Computed properties of YGaAl6O12 (P1)

This crystal was derived from InAl3O6 (Cm; itself made from Al2O3 by substitution) by replacing 50% of the In by Y in an ordered pattern, then replacing In by Ga.

The DFT code relaxed the cell in PBE, with the DFT code's soft PAW datasets, plane waves to 420 eV, Gaussian smearing of 0.02 eV. That geometry also served for the hybrid HSE03. A copy was also relaxed with the machine-learned potential SevenNet-l3i5.

Computing times, on virtual CPUs of a shared Intel Xeon (Granite Rapids) server
Method | k-points | One run
PBE | 4×4×4 | 3 min on 1 CPU
r2SCAN | 4×4×4 | 79 s on 1 CPU
HSE03 | 2×2×2 | 2.6 min on 1 CPU
SevenNet-l3i5 | n/a | 1.6 s on 1 CPU
One run is the wall time to compute the 20-atom cell from scratch, at fixed geometry with those k-points, plus any analysis of its bands, orbitals and charges, which differs between methods.

The crystal is triclinic (P1). Its primitive cell in fractional coordinates:
a, b, c = 6.112, 6.344, 6.564 Å; α, β, γ = 107.95°, 117.56°, 76.11°
O 0.9862 0.3254 0.0869
O 0.44 0.3239 0.088
O 0.0255 0.6913 0.8847
O 0.5156 0.6984 0.8918
O 0.8869 0.9388 0.2391
O 0.3788 0.9755 0.2543
O 0.1116 0.0152 0.7261
O 0.6232 0.0183 0.7571
O 0.7975 0.6767 0.4492
O 0.3109 0.658 0.4403
O 0.2229 0.3603 0.5905
O 0.6906 0.358 0.5939
Al 0.3506 0.1759 0.7912
Al 0.8555 0.1721 0.7919
Al 0.6414 0.8111 0.2027
Al 0.1537 0.7981 0.1964
Al 0.1728 0.6943 0.6868
Al 0.672 0.6935 0.6935
Y 0.8328 0.2998 0.3142
Ga 0.3315 0.3155 0.3213

Property | PBE | HSE03 | SevenNet-l3i5
Band gap (eV) | 3.74 | 5.24 | n/a
Formation energy (eV/atom) | −2.834 | n/a | −2.858
Volume per atom (Å³) | 10.66 | n/a | 10.67
Harmonic-mean electron mass (m_e) | 0.368 | n/a | n/a

In PBE the gap is indirect; the valence edge is mainly O p; the conduction edge is mainly O s and Al s.